TaSnSe4 (C2/m)

The starting structure is that of SnSe2 (P-3m1), with 1/2 of the Sn replaced by Ta in one ordered arrangement.

Method
Structure relaxed by PBE+D3(BJ) in the program VASP. Also run on that structure: r2SCAN+rVV10 (VASP).

Computing times, on virtual CPUs of a shared server
Method | k-points | One run
PBE+D3(BJ) (VASP) | 8×8×8 | 4.4 min on 8 CPUs
r2SCAN+rVV10 (VASP) | 8×8×8 | 11 min on 16 CPUs
One run is the wall time to compute the 12-atom cell from scratch, at fixed geometry with those k-points, plus any analysis of its bands, orbitals and charges, which differs between methods.

The density of states is a broadened average over interpolated bands, and can be 20% or more from the value at the Fermi level itself.

Properties
Property | Method and value
Formation energy (eV/atom) | PBE+D3(BJ) gives −0.561
Volume per atom (Å³) | PBE+D3(BJ) gives 23.45
Density of states within 0.4 eV of E_F (states/eV per atom) | PBE+D3(BJ) gives 0.33, r2SCAN+rVV10 gives 0.29

It has no band gap in PBE+D3(BJ), and the states at the Fermi level are mainly Ta d and Se p.

Structure
The crystal is monoclinic, C2/m (No. 12), with a = 13.604 Å, b = 3.628 Å, c = 12.995 Å, β = 118.7°. Its sites are Se 4i (0.1272, 0, 0.6307), 4i (0.3866, 0, 0.1086), 4i (0.6050, 0, 0.3870), 4i (0.1209, 0, 0.1640); Sn 4i (0.7511, 0, 0.1299); Ta 4i (0.2451, 0, 0.3942).